Relaxed structures: Mg2Cd4ZnHgTe8

One point defect at a time was put into Mg2Cd4ZnHgTe8: Mg vacancy (site 1 of 2); Zn-on-Mg antisite (site 1 of 2); Cd vacancy. The perfect cell has 32 atoms. Its lattice was held, and the atoms relaxed.

A neutral Mg vacancy (site 1 of 2) in Mg2Cd4ZnHgTe8 (Imm2), 32-atom cell, spin-polarized, relaxed in PBE:
{"group": "Pmm2", "cell": {"a": 9.249, "b": 9.255, "c": 13.068}, "sites": [["Cd", "4i", 0.2378, 0.252, 0.2447], ["Cd", "4i", 0.253, 0.2413, 0.7549], ["Hg", "1a", 0, 0, 0.5014], ["Hg", "1d", 0.5, 0.5, 0.0019], ["Mg", "1b", 0, 0.5, 0.0061], ["Mg", "1c", 0.5, 0, 0.5002], ["Mg", "1d", 0.5, 0.5, 0.498], ["Te", "2e", 0.2527, 0, 0.3739], ["Te", "2e", 0.2531, 0, 0.8897], ["Te", "2f", 0.2397, 0.5, 0.3801], ["Te", "2f", 0.2456, 0.5, 0.8762], ["Te", "2g", 0, 0.2331, 0.11], ["Te", "2g", 0, 0.2603, 0.6235], ["Te", "2h", 0.5, 0.2389, 0.1227], ["Te", "2h", 0.5, 0.2501, 0.6216], ["Zn", "1b", 0, 0.5, 0.5008], ["Zn", "1c", 0.5, 0, 0.9983]]}

A neutral Zn-on-Mg antisite (site 1 of 2) in Mg2Cd4ZnHgTe8 (Imm2), 32-atom cell, relaxed in PBE:
32
Lattice="0 9.2492 0 9.2553 0 0 0 0 -13.068" pbc="T T T"
Zn 0 0 -13.066
Te 0 2.308 -11.583
Te 0 6.941 -11.583
Te 4.628 2.274 -11.445
Te 4.628 6.975 -11.445
Cd 2.282 2.302 -9.823
Cd 6.973 2.302 -9.823
Cd 2.282 6.947 -9.823
Cd 6.973 6.947 -9.823
Te 2.418 0 -8.107
Te 6.837 0 -8.107
Te 2.31 4.625 -8.147
Te 6.945 4.625 -8.147
Mg 0 4.625 -6.559
Hg 0 0 -6.548
Zn 4.628 0 -6.514
Mg 4.628 4.625 -6.531
Te 4.628 2.235 -4.96
Te 4.628 7.014 -4.96
Te 0 2.351 -4.913
Te 0 6.898 -4.913
Cd 2.311 2.286 -3.245
Cd 6.945 2.286 -3.245
Cd 2.311 6.963 -3.245
Cd 6.945 6.963 -3.245
Te 2.215 4.625 -1.576
Te 7.04 4.625 -1.576
Te 2.238 0 -1.522
Te 7.017 0 -1.522
Mg 4.628 0 -0.009
Zn 0 4.625 -0.009
Hg 4.628 4.625 -0.006

A neutral Cd vacancy in Mg2Cd4ZnHgTe8 (Imm2), 32-atom cell, spin-polarized, relaxed in PBE:
31
Lattice="0 9.2492 0 9.2553 0 0 0 0 -13.068" pbc="T T T"
Te 4.626 2.277 -11.462
Te 9.251 2.386 -11.537
Te 9.25 6.875 -11.531
Te 4.634 6.964 -11.458
Cd 2.291 2.321 -9.808
Cd 6.952 2.301 -9.805
Cd 2.29 6.923 -9.803
Cd 6.96 6.908 -9.795
Te 2.381 0.003 -8.089
Te 2.301 4.616 -8.111
Te 6.942 4.603 -8.109
Te 6.84 9.234 -8.091
Zn 4.607 0.03 -6.476
Mg 4.62 4.564 -6.496
Mg 9.25 4.552 -6.487
Hg 9.247 0.15 -6.438
Te 4.648 6.988 -4.982
Te 4.68 2.205 -4.942
Te 9.253 6.911 -4.923
Te 9.048 2.36 -4.717
Cd 2.316 2.288 -3.333
Cd 2.333 6.931 -3.269
Cd 6.95 6.995 -3.204
Te 6.949 0.152 -1.709
Te 7.105 4.527 -1.684
Te 2.249 4.602 -1.571
Te 2.314 9.247 -1.593
Mg 9.195 0.004 -0.061
Hg 4.774 4.622 -0.087
Mg 4.693 9.248 -0.08
Zn 9.227 4.641 -0.035
